Relaxed structures: HfCoPt2

The amount of Au in HfCoPt2 was varied, by putting it in place of one Pt atom in cells of 32, 16 and 8 atoms. In each cell the atoms and the lattice relaxed.

HfCoPt2 (P4/mmm), spin-polarized, relaxed in TM (VASP):
{"group": "P4/mmm", "cell": {"a": 3.873, "c": 3.928}, "sites": [["Co", "1c", 0.5, 0.5, 0], ["Hf", "1a", 0, 0, 0], ["Pt", "2e", 0, 0.5, 0.5]]}

Au substituting for Pt in HfCoPt2 (P4/mmm), 6.25% Au, spin-polarized, relaxed in PBEsol (VASP):
{"group": "Fmmm", "cell": {"a": 7.865, "b": 15.416, "c": 15.5}, "sites": [["Au", "4a", 0, 0, 0], ["Co", "16k", 0.25, 0.125, 0.25], ["Co", "16o", 0.2487, 0.1252, 0.5], ["Hf", "16j", 0.25, 0.25, 0.125], ["Hf", "16n", 0.2466, 0, 0.373], ["Pt", "4b", 0, 0, 0.5], ["Pt", "8c", 0, 0.25, 0.25], ["Pt", "8h", 0, 0.2492, 0], ["Pt", "8i", 0, 0, 0.2495], ["Pt", "16m", 0, 0.1251, 0.1256], ["Pt", "16m", 0, 0.1254, 0.375]]}

Au substituting for Pt in HfCoPt2 (P4/mmm), 12.5% Au, spin-polarized, relaxed in PBEsol (VASP):
{"group": "Immm", "cell": {"a": 7.693, "b": 7.777, "c": 7.882}, "sites": [["Au", "2b", 0, 0.5, 0.5], ["Co", "8m", 0.2495, 0, 0.251], ["Hf", "8l", 0, 0.246, 0.2474], ["Pt", "2a", 0, 0, 0], ["Pt", "2c", 0, 0, 0.5], ["Pt", "2d", 0, 0.5, 0], ["Pt", "8n", 0.25, 0.2488, 0.5]]}

Au substituting for Pt in HfCoPt2 (P4/mmm), 25% Au, spin-polarized, relaxed in PBEsol (VASP):
8
Lattice="-3.8242 3.9158 0 -3.8242 -3.9158 0 3.8242 0 3.9635" pbc="T T T"
Co -1.912 -1.958 0
Hf -3.824 0 0
Hf 0 0 0
Co -1.912 1.958 0
Pt 0 -1.958 1.982
Pt -1.912 0 1.982
Pt 1.912 0 1.982
Au 0 1.958 1.982

Au substituting for Pt in HfCoPt2 (P4/mmm), 25% Au, spin-polarized, relaxed in TM (VASP):
8
Lattice="-3.8314 3.9267 0 -3.8314 -3.9267 0 3.8314 0 3.9672" pbc="T T T"
Co -1.916 -1.963 0
Hf -3.831 0 0
Hf 0 0 0
Co -1.916 1.963 0
Pt 0 -1.963 1.984
Pt -1.916 0 1.984
Pt 1.916 0 1.984
Au 0 1.963 1.984
